Zn2HgP6F6 (C2/m)

This crystal was modelled from ZnN2F2 (C2/m) by replacing 33.3% of the Zn by Hg in an ordered pattern, then replacing N by P.

r2SCAN+rVV10: meta-GGA DFT (our DFT code), gave the structure
HSE06: hybrid DFT (our DFT code), at the r2SCAN+rVV10 geometry
rVV10: plane-wave DFT (our DFT code), relaxed for itself

Computing times, on virtual CPUs of a shared AMD EPYC server
Method | k-points | One run
r2SCAN+rVV10 (our DFT code) | 5×5×3 | 65 s on 1 CPU
rVV10 (our DFT code) | 5×5×3 | 44 s on 1 CPU
r2SCAN (our DFT code) | 5×5×3 | 54 s on 2 CPUs
DD-RSH-CAM (VASP) | 3×3×2 | not given
HSE06 (our DFT code) | 3×3×2 | 60 s on 1 CPU
One run is the wall time to compute the 15-atom cell from scratch, at fixed geometry with those k-points, plus any analysis of its bands, orbitals and charges, which differs between methods. One run of DD-RSH-CAM (VASP) leaves out the run for its permittivity.

A machine-learned potential finds that this structure, once disturbed, distorts and gains at least 26 meV per atom. Spin-orbit coupling is left out of the properties listed below, though the crystal holds Hg. The formation energy's elemental references include orthorhombic P.

The crystal is monoclinic, C2/m (No. 12), with a = 5.691 Å, b = 9.858 Å, c = 8.694 Å, β = 102.5°. Its sites are P 4i (0.141, 0, 0.427), 8j (0.144, 0.334, 0.429); F 4i (0.671, 0, 0.116), 8j (0.223, 0.184, 0.117); Hg 2a (0, 0, 0); Zn 4g (0, 0.333, 0).

Band gap (eV): r2SCAN+rVV10 gives 0.97, HSE06 gives 1.57, rVV10 gives 0.35
Formation energy (eV/atom): r2SCAN+rVV10 gives −1.298, rVV10 gives −1.217
Volume per atom (Å³): r2SCAN+rVV10 gives 15.87, rVV10 gives 16.38
Bulk modulus (GPa): r2SCAN+rVV10 gives 48, rVV10 gives 47
Harmonic-mean electron mass (m_e): r2SCAN+rVV10 gives 0.331, rVV10 gives 0.183
Harmonic-mean hole mass (m_e): r2SCAN+rVV10 gives 2.49

In r2SCAN+rVV10 the gap is indirect; the valence edge is mainly P p; the conduction edge is mainly Hg s and F p.

At 0 K, rVV10 finds it unstable, with imaginary vibration at the zone centre (down to 52i cm⁻¹).